Pb2HfTaO6 (P4/mmm)

This crystal was derived from Pb2HfZrO6 (P4/mmm; itself made from PbZrO3 by substitution) by replacing Zr by Ta.

We optimised the atoms and lattice with plane-wave PBEsol in VASP, keeping the symmetry. For comparison we relaxed it with the machine-learned potential MACE-MPA-0.

Computing times, on virtual CPUs of a shared server
Method | k-points | One run
PBEsol (VASP) | 7×7×4 | 2 min on 1 CPU
r2SCAN (VASP) | 7×7×4 | 4.3 min on 1 CPU
MACE-MPA-0 | n/a | under 1 s on 1 CPU
One run is the wall time to compute the 10-atom cell from scratch, at fixed geometry with those k-points, plus any analysis of its bands, orbitals and charges, which differs between methods.

A machine-learned potential finds that this structure, once disturbed, distorts and gains at least 6 meV per atom. The density of states is a broadened average over interpolated bands, and can be 20% or more from the value at the Fermi level itself.

The crystal is tetragonal (P4/mmm). Its primitive cell in extended XYZ format, in Å:
10
Lattice="4.0793 0 0 0 4.0793 0 0 0 8.1437" pbc="T T T"
O 0 0 1.988
O 0 2.04 0
O 2.04 0 0
O 0 0 6.156
O 0 2.04 4.072
O 2.04 0 4.072
Ta 0 0 0
Hf 0 0 4.072
Pb 2.04 2.04 2.069
Pb 2.04 2.04 6.075

At 0 K, MACE-MPA-0 finds it unstable, with imaginary vibration at the zone centre (down to 64i cm⁻¹).

Property | PBEsol | MACE-MPA-0
Formation energy (eV/atom) | −2.380 | −2.469
Volume per atom (Å³) | 13.55 | 14.04
Bulk modulus (GPa) | n/a | 168
Density of states at E_F (states/eV per atom) | 0.33 | n/a

It has no band gap in PBEsol, and the states at the Fermi level are mainly Ta d and Pb p.